Relaxed structures: Ca3Ir2Si4

In Ca3Ir2Si4, one Ca atom in 9 (8-fold site) was replaced by Na, Sr or Ta. All runs used one cell of 27 atoms, in which the atoms and the lattice relaxed.

Ca3Ir2Si4 (C2/m), relaxed in r2SCAN+rVV10:
{"group": "C2/m", "cell": {"a": 11.002, "b": 4.136, "c": 7.994, "beta": 106.79}, "sites": [["Ca", "2a", 0, 0, 0], ["Ca", "4i", 0.1067, 0.5, 0.694], ["Ir", "4i", 0.1928, 0.5, 0.3585], ["Si", "4i", 0.1095, 0, 0.4095], ["Si", "4i", 0.2287, 0.5, 0.0807]]}

Ca3Ir2Si4 (C2/m), relaxed in HSE06:
{"group": "C2/m", "cell": {"a": 11.044, "b": 4.141, "c": 7.994, "beta": 106.6}, "sites": [["Ca", "2a", 0, 0, 0], ["Ca", "4i", 0.1065, 0.5, 0.6939], ["Ir", "4i", 0.193, 0.5, 0.3596], ["Si", "4i", 0.1112, 0, 0.4103], ["Si", "4i", 0.2295, 0.5, 0.082]]}

Na substituting for Ca (8-fold site) in Ca3Ir2Si4 (C2/m), 1 in 9, relaxed in r2SCAN:
{"group": "C2/m", "cell": {"a": 11.099, "b": 12.386, "c": 8.006, "beta": 105.84}, "sites": [["Ca", "4g", 0, 0.3319, 0], ["Ca", "4i", 0.1053, 0.5, 0.6948], ["Ca", "8j", 0.1041, 0.1618, 0.695], ["Ir", "4i", 0.1902, 0.5, 0.3569], ["Ir", "8j", 0.1975, 0.1693, 0.3604], ["Na", "2a", 0, 0, 0], ["Si", "4i", 0.1215, 0, 0.4037], ["Si", "4i", 0.2226, 0.5, 0.0779], ["Si", "8j", 0.1074, 0.333, 0.4126], ["Si", "8j", 0.2314, 0.1674, 0.0816]]}

Na substituting for Ca (8-fold site) in Ca3Ir2Si4 (C2/m), 1 in 9, relaxed in PBEsol:
{"group": "C2/m", "cell": {"a": 10.9, "b": 12.354, "c": 7.95, "beta": 105.46}, "sites": [["Ca", "4g", 0, 0.332, 0], ["Ca", "4i", 0.107, 0.5, 0.6974], ["Ca", "8j", 0.1048, 0.1616, 0.6973], ["Ir", "4i", 0.1884, 0.5, 0.3584], ["Ir", "8j", 0.1961, 0.1696, 0.3624], ["Na", "2a", 0, 0, 0], ["Si", "4i", 0.1177, 0, 0.4071], ["Si", "4i", 0.2223, 0.5, 0.0783], ["Si", "8j", 0.1027, 0.3331, 0.4161], ["Si", "8j", 0.2309, 0.1676, 0.0821]]}

Na substituting for Ca (8-fold site) in Ca3Ir2Si4 (C2/m), 1 in 9, relaxed in r2SCAN+rVV10:
{"group": "C2/m", "cell": {"a": 11.021, "b": 12.364, "c": 7.983, "beta": 105.73}, "sites": [["Ca", "4g", 0, 0.3319, 0], ["Ca", "4i", 0.1059, 0.5, 0.6956], ["Ca", "8j", 0.1042, 0.1616, 0.6956], ["Ir", "4i", 0.1894, 0.5, 0.3574], ["Ir", "8j", 0.197, 0.1694, 0.3609], ["Na", "2a", 0, 0, 0], ["Si", "4i", 0.1203, 0, 0.4041], ["Si", "4i", 0.2227, 0.5, 0.078], ["Si", "8j", 0.1059, 0.333, 0.4137], ["Si", "8j", 0.2308, 0.1674, 0.0814]]}

Na substituting for Ca (8-fold site) in Ca3Ir2Si4 (C2/m), 1 in 9, relaxed in HSE06:
{"group": "C2/m", "cell": {"a": 11.071, "b": 12.372, "c": 7.983, "beta": 105.54}, "sites": [["Ca", "4g", 0, 0.3315, 0], ["Ca", "4i", 0.1052, 0.5, 0.6957], ["Ca", "8j", 0.1043, 0.1609, 0.6952], ["Ir", "4i", 0.1888, 0.5, 0.3583], ["Ir", "8j", 0.1975, 0.1699, 0.3615], ["Na", "2a", 0, 0, 0], ["Si", "4i", 0.1244, 0, 0.4024], ["Si", "4i", 0.2226, 0.5, 0.0789], ["Si", "8j", 0.1067, 0.333, 0.4159], ["Si", "8j", 0.2321, 0.1674, 0.0824]]}

Sr substituting for Ca (8-fold site) in Ca3Ir2Si4 (C2/m), 1 in 9, relaxed in r2SCAN:
{"group": "C2/m", "cell": {"a": 11.154, "b": 12.437, "c": 8.041, "beta": 106.83}, "sites": [["Ca", "4g", 0, 0.3335, 0], ["Ca", "4i", 0.1055, 0.5, 0.6928], ["Ca", "8j", 0.1067, 0.1669, 0.6925], ["Ir", "4i", 0.1935, 0.5, 0.3587], ["Ir", "8j", 0.1942, 0.1663, 0.358], ["Si", "4i", 0.1122, 0, 0.4122], ["Si", "4i", 0.2245, 0.5, 0.0799], ["Si", "8j", 0.112, 0.3328, 0.4078], ["Si", "8j", 0.2322, 0.1676, 0.0819], ["Sr", "2a", 0, 0, 0]]}

Sr substituting for Ca (8-fold site) in Ca3Ir2Si4 (C2/m), 1 in 9, relaxed in PBEsol:
{"group": "C2/m", "cell": {"a": 10.944, "b": 12.404, "c": 7.974, "beta": 106.5}, "sites": [["Ca", "4g", 0, 0.3329, 0], ["Ca", "4i", 0.1064, 0.5, 0.6951], ["Ca", "8j", 0.1078, 0.1668, 0.6949], ["Ir", "4i", 0.192, 0.5, 0.3606], ["Ir", "8j", 0.1924, 0.1663, 0.3597], ["Si", "4i", 0.1071, 0, 0.4148], ["Si", "4i", 0.2243, 0.5, 0.0804], ["Si", "8j", 0.1075, 0.3329, 0.411], ["Si", "8j", 0.2319, 0.1675, 0.0824], ["Sr", "2a", 0, 0, 0]]}

Sr substituting for Ca (8-fold site) in Ca3Ir2Si4 (C2/m), 1 in 9, relaxed in r2SCAN+rVV10:
{"group": "C2/m", "cell": {"a": 11.084, "b": 12.41, "c": 8.016, "beta": 106.76}, "sites": [["Ca", "4g", 0, 0.3332, 0], ["Ca", "4i", 0.1056, 0.5, 0.6933], ["Ca", "8j", 0.107, 0.1669, 0.6931], ["Ir", "4i", 0.193, 0.5, 0.3592], ["Ir", "8j", 0.1935, 0.1663, 0.3584], ["Si", "4i", 0.1106, 0, 0.413], ["Si", "4i", 0.2241, 0.5, 0.0798], ["Si", "8j", 0.1107, 0.3328, 0.4086], ["Si", "8j", 0.2319, 0.1676, 0.0818], ["Sr", "2a", 0, 0, 0]]}

Sr substituting for Ca (8-fold site) in Ca3Ir2Si4 (C2/m), 1 in 9, relaxed in HSE06:
{"group": "C2/m", "cell": {"a": 11.118, "b": 12.434, "c": 8.015, "beta": 106.54}, "sites": [["Ca", "4g", 0, 0.3334, 0], ["Ca", "4i", 0.1055, 0.5, 0.6933], ["Ca", "8j", 0.1068, 0.1671, 0.6931], ["Ir", "4i", 0.1937, 0.5, 0.3605], ["Ir", "8j", 0.1935, 0.1661, 0.3593], ["Si", "4i", 0.1117, 0, 0.4137], ["Si", "4i", 0.2249, 0.5, 0.0809], ["Si", "8j", 0.1129, 0.3329, 0.4091], ["Si", "8j", 0.2325, 0.1675, 0.083], ["Sr", "2a", 0, 0, 0]]}

Ta substituting for Ca (8-fold site) in Ca3Ir2Si4 (C2/m), 1 in 9, relaxed in r2SCAN:
27
Lattice="2.1775 0 -7.7397 5.3261 -6.3151 0.0437 -5.3261 -6.3151 -0.0437" pbc="T T T"
Si 4.637 -6.317 -7.251
Si -1.91 -7.59 -6.948
Si -1.91 -5.045 -6.948
Ca 0.401 -10.43 -5.556
Ca 0.401 -2.204 -5.556
Ca 0.355 -6.317 -5.337
Ir 3.578 -6.317 -5.09
Ir -1.902 -8.431 -4.758
Ir -1.902 -4.204 -4.758
Si 2.485 -8.367 -4.539
Si 2.485 -4.267 -4.539
Si -2.85 -6.317 -4.308
Si 5.316 -6.317 -3.342
Si -0.134 -8.42 -3.153
Si -0.134 -4.214 -3.153
Ir 4.2 -8.394 -2.863
Ir 4.2 -4.241 -2.863
Ir -1.169 -6.317 -2.607
Ca 1.906 -6.317 -2.409
Ca 1.916 -10.463 -2.132
Ca 1.916 -2.172 -2.132
Si 3.278 -8.295 -0.675
Ta 4.965 -6.317 -0.711
Si 3.278 -4.34 -0.675
Si -2.326 -6.317 -0.497
Ca 0.089 -8.395 -0.005
Ca 0.089 -4.24 -0.005

Ta substituting for Ca (8-fold site) in Ca3Ir2Si4 (C2/m), 1 in 9, relaxed in PBEsol:
27
Lattice="2.1294 0 -7.6904 5.255 -6.2821 0.0566 -5.255 -6.2821 -0.0566" pbc="T T T"
Si 4.549 -6.284 -7.179
Si -1.91 -7.573 -6.917
Si -1.91 -4.996 -6.917
Ca 0.386 -10.396 -5.53
Ca 0.386 -2.173 -5.53
Ca 0.336 -6.284 -5.324
Ir 3.481 -6.284 -5.032
Ir -1.873 -8.399 -4.731
Ir -1.873 -4.17 -4.731
Si 2.384 -8.327 -4.465
Si 2.384 -4.242 -4.465
Si -2.818 -6.284 -4.329
Si 5.249 -6.284 -3.323
Si -0.076 -8.38 -3.157
Si -0.076 -4.189 -3.157
Ir 4.145 -8.351 -2.834
Ir 4.145 -4.218 -2.834
Ir -1.134 -6.284 -2.616
Ca 1.877 -6.284 -2.361
Ca 1.888 -10.423 -2.117
Ca 1.888 -2.145 -2.117
Si 3.218 -8.273 -0.657
Ta 4.894 -6.284 -0.698
Si 3.218 -4.295 -0.657
Si -2.3 -6.284 -0.522
Ca 0.076 -8.352 -0.003
Ca 0.076 -4.217 -0.003

Ta substituting for Ca (8-fold site) in Ca3Ir2Si4 (C2/m), 1 in 9, relaxed in r2SCAN+rVV10:
27
Lattice="2.1564 0 -7.72 5.2948 -6.2997 0.0494 -5.2948 -6.2997 -0.0494" pbc="T T T"
Si 4.594 -6.302 -7.224
Si -1.903 -7.58 -6.938
Si -1.903 -5.024 -6.938
Ca 0.392 -10.41 -5.545
Ca 0.392 -2.194 -5.545
Ca 0.348 -6.302 -5.33
Ir 3.539 -6.302 -5.065
Ir -1.892 -8.413 -4.749
Ir -1.892 -4.191 -4.749
Si 2.447 -8.349 -4.513
Si 2.447 -4.255 -4.513
Si -2.84 -6.302 -4.31
Si 5.289 -6.302 -3.333
Si -0.117 -8.402 -3.155
Si -0.117 -4.202 -3.155
Ir 4.175 -8.373 -2.851
Ir 4.175 -4.231 -2.851
Ir -1.156 -6.302 -2.611
Ca 1.892 -6.302 -2.392
Ca 1.905 -10.44 -2.125
Ca 1.905 -2.164 -2.125
Si 3.252 -8.279 -0.666
Ta 4.938 -6.302 -0.706
Si 3.252 -4.325 -0.666
Si -2.312 -6.302 -0.504
Ca 0.081 -8.378 -0.004
Ca 0.081 -4.226 -0.004

Ta substituting for Ca (8-fold site) in Ca3Ir2Si4 (C2/m), 1 in 9, relaxed in HSE06:
27
Lattice="2.1696 0 -7.7248 5.3006 -6.3188 0.0419 -5.3006 -6.3188 -0.0419" pbc="T T T"
Si 4.628 -6.321 -7.232
Si -1.918 -7.616 -6.92
Si -1.918 -5.026 -6.92
Ca 0.39 -10.429 -5.549
Ca 0.39 -2.213 -5.549
Ca 0.352 -6.321 -5.328
Ir 3.544 -6.321 -5.077
Ir -1.889 -8.436 -4.738
Ir -1.889 -4.206 -4.738
Si 2.471 -8.374 -4.502
Si 2.471 -4.269 -4.502
Si -2.824 -6.321 -4.313
Si 5.299 -6.321 -3.366
Si -0.122 -8.428 -3.151
Si -0.122 -4.214 -3.151
Ir 4.197 -8.393 -2.862
Ir 4.197 -4.249 -2.862
Ir -1.153 -6.321 -2.612
Ca 1.91 -6.321 -2.399
Ca 1.915 -10.454 -2.13
Ca 1.915 -2.188 -2.13
Si 3.283 -8.296 -0.671
Ta 4.975 -6.321 -0.726
Si 3.283 -4.346 -0.671
Si -2.394 -6.321 -0.522
Ca 0.072 -8.375 -0.008
Ca 0.072 -4.267 -0.008
